Relaxed structures: CdHgZn5Te7

One point defect at a time was put into CdHgZn5Te7: Zn vacancy (site 5 of 5); Cd-on-Zn antisite (site 5 of 5); Te vacancy (site 7 of 7). The perfect cell has 42 atoms. Its lattice was held, and the atoms relaxed.

CdHgZn5Te7 (R3m), relaxed in r2SCAN+D3(BJ):
{"group": "R3m", "cell": {"a": 4.378, "c": 75.567}, "sites": [["Cd", "3a", 0, 0, 0.9283], ["Hg", "3a", 0, 0, 0.7843], ["Te", "3a", 0, 0, 0.0349], ["Te", "3a", 0, 0, 0.1786], ["Te", "3a", 0, 0, 0.3223], ["Te", "3a", 0, 0, 0.4663], ["Te", "3a", 0, 0, 0.6099], ["Te", "3a", 0, 0, 0.7474], ["Te", "3a", 0, 0, 0.8912], ["Zn", "3a", 0, 0, 0.0698], ["Zn", "3a", 0, 0, 0.2134], ["Zn", "3a", 0, 0, 0.3571], ["Zn", "3a", 0, 0, 0.5009], ["Zn", "3a", 0, 0, 0.6447]]}

A neutral Zn vacancy (site 5 of 5) in CdHgZn5Te7 (R3m), 42-atom cell, relaxed in r2SCAN:
41
Lattice="0 7.6328 0 6.6102 3.8164 0 -2.2034 -1.2721 -25.3374" pbc="T T T"
Te -0.045 0.023 -24.434
Te 2.246 3.841 -24.434
Te 4.404 7.582 -24.434
Zn 2.2 1.272 -23.733
Zn -0.002 5.085 -23.733
Te 4.409 5.09 -21.325
Te 2.204 1.273 -21.03
Te 0.001 5.089 -21.03
Cd -0.107 2.482 -19.977
Cd 4.407 2.67 -19.98
Cd 2.313 6.298 -19.98
Te -0.002 2.543 -17.117
Te 4.409 2.55 -17.119
Te 2.209 6.36 -17.119
Zn 0 0.002 -16.283
Zn 2.208 3.819 -16.283
Zn 4.408 7.632 -16.283
Te 2.204 3.817 -13.603
Te 0.004 7.633 -13.603
Te 4.409 7.636 -13.603
Zn 2.205 1.274 -12.763
Zn 0.002 5.089 -12.763
Zn 4.409 5.09 -12.769
Te 2.201 1.272 -10.103
Te -0.001 5.087 -10.103
Te 4.407 5.089 -10.107
Hg -0.003 2.543 -8.905
Hg 4.406 2.545 -8.91
Hg 2.203 6.359 -8.91
Te -0.001 2.544 -6.11
Te 4.406 2.544 -6.113
Te 2.203 6.36 -6.113
Zn 2.204 3.817 -5.24
Zn -0.001 7.63 -5.24
Zn 4.404 7.633 -5.24
Te -0.001 0.009 -2.609
Te 2.194 3.811 -2.609
Te 4.414 7.627 -2.609
Zn -0.001 5.103 -1.701
Zn 4.392 5.08 -1.702
Zn 2.216 8.897 -1.701

A neutral Zn vacancy (site 5 of 5) in CdHgZn5Te7 (R3m), 42-atom cell, relaxed in PBEsol:
41
Lattice="0 7.5762 0 6.5612 3.7881 0 -2.1871 -1.2627 -25.0773" pbc="T T T"
Te -0.08 0.043 -24.141
Te 2.265 3.833 -24.141
Te 4.372 7.485 -24.141
Zn 2.184 1.263 -23.498
Zn -0.002 5.048 -23.498
Te 4.376 5.052 -21.193
Te 2.187 1.263 -20.812
Te 0 5.051 -20.812
Cd -0.123 2.454 -19.802
Cd 4.374 2.669 -19.803
Cd 2.311 6.242 -19.803
Te -0.006 2.522 -16.968
Te 4.376 2.535 -16.97
Te 2.196 6.31 -16.97
Zn 2.188 3.789 -16.137
Zn 0.002 7.576 -16.137
Zn 4.375 7.578 -16.137
Te 2.186 3.787 -13.475
Te 0.005 7.575 -13.476
Te 4.375 7.581 -13.476
Zn 2.187 1.264 -12.636
Zn 0.001 5.051 -12.636
Zn 4.376 5.052 -12.646
Te 2.184 1.264 -9.994
Te -0.001 5.048 -9.994
Te 4.376 5.052 -10.001
Hg -0.003 2.524 -8.808
Hg 4.373 2.527 -8.82
Hg 2.187 6.312 -8.82
Te -0.001 2.525 -6.031
Te 4.374 2.526 -6.041
Te 2.187 6.313 -6.041
Zn 2.19 3.79 -5.172
Zn 0 7.572 -5.173
Zn 4.371 7.578 -5.173
Te 0 0.004 -2.554
Te 2.183 3.786 -2.554
Te 4.378 7.574 -2.554
Zn 4.366 5.046 -1.658
Zn 0 5.059 -1.658
Zn 2.194 8.834 -1.658

A neutral Cd-on-Zn antisite (site 5 of 5) in CdHgZn5Te7 (R3m), 42-atom cell, relaxed in r2SCAN:
42
Lattice="0 7.6328 0 6.6102 3.8164 0 -2.2034 -1.2721 -25.3374" pbc="T T T"
Te 2.101 3.757 -24.561
Te 0.102 7.574 -24.561
Te 4.407 7.75 -24.561
Zn 2.203 1.272 -23.671
Zn 0 5.089 -23.671
Cd 4.407 5.088 -23.634
Te 2.204 1.272 -21.029
Te 0 5.089 -21.029
Te 4.407 5.088 -20.84
Cd 0.041 2.568 -19.849
Cd 2.163 6.384 -19.849
Cd 4.407 10.13 -19.849
Te 0.008 2.549 -17.037
Te 2.195 6.365 -17.036
Te 4.407 10.167 -17.036
Zn -0.004 0.002 -16.202
Zn 2.206 3.818 -16.202
Zn 4.407 7.628 -16.202
Te -0.003 0.003 -13.56
Te 2.205 3.817 -13.56
Te 4.408 7.629 -13.56
Zn 0 5.09 -12.738
Zn 4.405 5.088 -12.728
Zn 2.205 8.904 -12.738
Te 0 5.094 -10.106
Te 4.402 5.086 -10.099
Te 2.208 8.902 -10.106
Hg 0.002 2.545 -8.981
Hg 2.202 6.362 -8.955
Hg 4.407 10.175 -8.955
Te 0 2.545 -6.178
Te 4.407 2.544 -6.156
Te 2.203 6.361 -6.156
Zn 0 0.008 -5.341
Zn 2.197 3.813 -5.341
Zn 4.414 7.629 -5.341
Te 0 0.015 -2.695
Te 2.191 3.809 -2.695
Te 4.42 7.625 -2.695
Zn 0 5.108 -1.862
Zn 4.39 5.079 -1.861
Zn 2.22 8.895 -1.862

A neutral Cd-on-Zn antisite (site 5 of 5) in CdHgZn5Te7 (R3m), 42-atom cell, relaxed in PBEsol:
42
Lattice="0 7.5762 0 6.5612 3.7881 0 -2.1871 -1.2627 -25.0773" pbc="T T T"
Te 2.088 3.731 -24.303
Te 0.099 7.519 -24.303
Te 4.374 7.69 -24.303
Zn 2.187 1.262 -23.424
Zn 0 5.051 -23.424
Cd 4.374 5.051 -23.394
Te 2.187 1.263 -20.804
Te 0 5.051 -20.804
Te 4.374 5.051 -20.625
Cd 0.038 2.547 -19.646
Cd 2.149 6.335 -19.645
Cd 4.374 10.057 -19.645
Te 0.008 2.53 -16.863
Te 2.178 6.318 -16.861
Te 4.374 10.092 -16.861
Zn -0.005 0.003 -16.042
Zn 2.191 3.79 -16.042
Zn 4.374 7.571 -16.042
Te -0.003 0.003 -13.42
Te 2.189 3.789 -13.42
Te 4.375 7.572 -13.42
Zn 4.372 5.05 -12.601
Zn 0 5.052 -12.611
Zn 2.188 8.838 -12.611
Te 4.37 5.048 -9.992
Te 0.001 5.056 -10
Te 2.192 8.837 -10
Hg 0.002 2.527 -8.892
Hg 2.186 6.315 -8.867
Hg 4.375 10.1 -8.867
Te 0.001 2.526 -6.115
Te 4.374 2.525 -6.092
Te 2.187 6.314 -6.092
Zn 0 0.008 -5.29
Zn 2.181 3.784 -5.29
Zn 4.381 7.572 -5.29
Te 0 0.014 -2.664
Te 2.175 3.781 -2.665
Te 4.387 7.569 -2.664
Zn 4.359 5.042 -1.844
Zn 0 5.068 -1.844
Zn 2.202 8.83 -1.844

A neutral Te vacancy (site 7 of 7) in CdHgZn5Te7 (R3m), 42-atom cell, relaxed in r2SCAN:
41
Lattice="0 7.6328 0 6.6102 3.8164 0 -2.2034 -1.2721 -25.3374" pbc="T T T"
Te 2.104 3.808 -24.561
Te -0.057 7.551 -24.561
Zn -0.68 4.696 -24.501
Zn 1.57 1.56 -23.421
Zn 4.34 4.396 -23.421
Te -0.274 4.93 -21.432
Te 4.252 5.008 -20.935
Te 2.057 8.811 -20.935
Cd 1.827 6.143 -20.061
Cd -0.138 2.609 -19.903
Cd 4.394 10.025 -19.903
Te 2.115 6.309 -17.192
Te -0.072 2.514 -17.092
Te 4.345 10.13 -17.092
Zn 2.138 3.802 -16.252
Zn -0.045 7.583 -16.252
Zn 4.323 7.584 -16.254
Te 2.196 3.813 -13.599
Te -0.006 7.628 -13.599
Te 4.387 7.621 -13.597
Zn 2.199 1.272 -12.733
Zn -0.005 5.086 -12.738
Zn 4.404 5.085 -12.733
Te 2.256 1.322 -10.091
Te 0.092 5.142 -10.092
Te 4.476 5.109 -10.091
Hg 0.048 2.606 -8.916
Hg 2.315 6.425 -8.9
Hg 4.485 10.188 -8.916
Te 0.15 2.638 -6.104
Te 2.411 6.481 -6.086
Te 4.563 10.26 -6.104
Zn 2.354 3.928 -5.296
Zn 0.172 7.708 -5.296
Zn 4.628 7.76 -5.125
Te 2.396 3.966 -2.652
Te 0.226 7.725 -2.652
Te 4.731 7.82 -2.43
Zn 2.399 1.43 -1.88
Zn 4.641 5.179 -1.88
Zn 0.42 5.331 -1.314

A neutral Te vacancy (site 7 of 7) in CdHgZn5Te7 (R3m), 42-atom cell, relaxed in PBEsol:
41
Lattice="0 7.5762 0 6.5612 3.7881 0 -2.1871 -1.2627 -25.0773" pbc="T T T"
Te 2.06 3.803 -24.299
Te -0.05 7.459 -24.299
Zn -0.707 4.643 -24.219
Zn 1.564 1.545 -23.186
Zn 4.307 4.37 -23.186
Te -0.261 4.9 -21.244
Te 4.231 4.982 -20.71
Te 2.056 8.75 -20.71
Cd 1.82 6.102 -19.865
Cd -0.122 2.602 -19.713
Cd 4.379 9.957 -19.713
Te 2.104 6.265 -17.027
Te -0.064 2.502 -16.927
Te 4.322 10.058 -16.927
Zn 2.13 3.776 -16.098
Zn -0.039 7.533 -16.098
Zn 4.295 7.53 -16.102
Te 0 0 -13.462
Te 2.187 3.788 -13.462
Te 4.36 7.568 -13.461
Zn 2.188 1.265 -12.607
Zn 0 5.051 -12.613
Zn 4.377 5.05 -12.607
Te 2.243 1.314 -9.982
Te 0.095 5.106 -9.983
Te 4.446 5.074 -9.982
Hg 0.053 2.587 -8.826
Hg 2.299 6.378 -8.809
Hg 4.454 10.117 -8.826
Te 0.139 2.61 -6.037
Te 2.385 6.428 -6.017
Te 4.516 10.18 -6.037
Zn 2.324 3.892 -5.236
Zn 0.159 7.642 -5.236
Zn 4.583 7.697 -5.072
Te 2.366 3.937 -2.609
Te 0.219 7.656 -2.609
Te 4.696 7.762 -2.397
Zn 2.377 1.416 -1.849
Zn 4.602 5.139 -1.849
Zn 0.39 5.276 -1.296

A neutral Te vacancy (site 7 of 7) in CdHgZn5Te7 (R3m), 42-atom cell, relaxed in r2SCAN+D3(BJ):
41
Lattice="0 7.5834 0 6.5674 3.7917 0 -2.1891 -1.2639 -25.189" pbc="T T T"
Te 2.083 3.802 -24.42
Te -0.044 7.486 -24.42
Zn -0.71 4.646 -24.301
Zn 1.593 1.542 -23.308
Zn 4.321 4.4 -23.308
Te -0.275 4.897 -21.336
Te 4.23 4.986 -20.824
Te 2.055 8.753 -20.824
Cd 1.813 6.103 -19.953
Cd -0.127 2.596 -19.794
Cd 4.373 9.967 -19.794
Te 2.104 6.271 -17.104
Te -0.065 2.502 -16.999
Te 4.323 10.068 -16.999
Zn 2.13 3.781 -16.163
Zn -0.039 7.537 -16.163
Zn 4.297 7.536 -16.168
Te 2.184 3.79 -13.525
Te -0.004 7.58 -13.525
Te 4.36 7.573 -13.524
Zn 2.186 1.264 -12.662
Zn -0.005 5.053 -12.668
Zn 4.377 5.053 -12.662
Te 2.24 1.314 -10.035
Te 0.092 5.109 -10.036
Te 4.447 5.075 -10.035
Hg 0.045 2.589 -8.854
Hg 4.454 10.12 -8.854
Hg 2.3 6.384 -8.837
Te 0.146 2.616 -6.06
Te 4.528 10.194 -6.06
Te 2.397 6.44 -6.041
Zn 2.332 3.902 -5.254
Zn 0.167 7.652 -5.254
Zn 4.598 7.71 -5.086
Te 2.362 3.944 -2.623
Te 0.219 7.657 -2.623
Te 4.703 7.771 -2.408
Zn 2.378 1.418 -1.871
Zn 4.606 5.143 -1.871
Zn 0.389 5.28 -1.262
